Monoclinic Sn4Si4C5Ge3 from first principles

The starting structure is that of SiC (P6_3mc), with 1/2 of the Si replaced by Sn and 3/8 of the C replaced by Ge in one ordered arrangement.

The geometry is from r2SCAN (our DFT code, 500 eV cutoff) under symmetry constraints. Values from PBEsol (our DFT code) and the machine-learned potential PET-OMAD-S follow a separate relaxation.

Computing times, on virtual CPUs of a shared Intel Xeon (Granite Rapids) server
Method | k-points | One run
r2SCAN (our DFT code) | 5×9×3 | 2.1 min on 4 CPUs
r2SCAN (VASP) | 5×9×3 | not given
PBEsol (our DFT code) | 5×9×3 | 2.3 min on 2 CPUs
LAK (VASP) | 5×9×3 | not given
PET-OMAD-S | n/a | under 1 s on 1 CPU
One run is the wall time to compute the 16-atom cell from scratch, at fixed geometry with those k-points, plus any analysis of its bands, orbitals and charges, which differs between methods.

The formation energy's elemental references include diamond-cubic C. The density of states is a broadened average over interpolated bands, and can be 20% or more from the value at the Fermi level itself.

The crystal is monoclinic, Pm (No. 6), with a = 6.363 Å, b = 3.532 Å, c = 12.087 Å, β = 90.0°. Its sites are C 1b (0.363, 1/2, 0.4397), 1b (0.328, 1/2, 0.9115), 1a (0.197, 0, 0.6992), 1a (0.803, 0, 0.4355), 1a (0.839, 0, 0.9304); Si 1b (0.335, 1/2, 0.2837), 1b (0.312, 1/2, 0.7537), 1a (0.827, 0, 0.2779), 1b (0.660, 1/2, 0.4757); Ge 1a (0.160, 0, 0.2041), 1b (0.655, 1/2, 0.1959), 1b (0.640, 1/2, 0.6675); Sn 1a (0.180, 0, 0.5070), 1a (0.169, 0, 0.9855), 1a (0.870, 0, 0.7528), 1b (0.660, 1/2, 0.9800).

At 0 K, PET-OMAD-S finds no imaginary vibration in a supercell of 64 atoms. In r2SCAN it is unstable against its elements.

Method | Formation energy (eV/atom) | Bulk modulus (GPa) | Density of states within 0.4 eV of E_F (states/eV per atom)
r2SCAN | 0.466 | n/a | 0.12
PBEsol | 0.479 | n/a | 0.16
PET-OMAD-S | 0.455 | 107 | n/a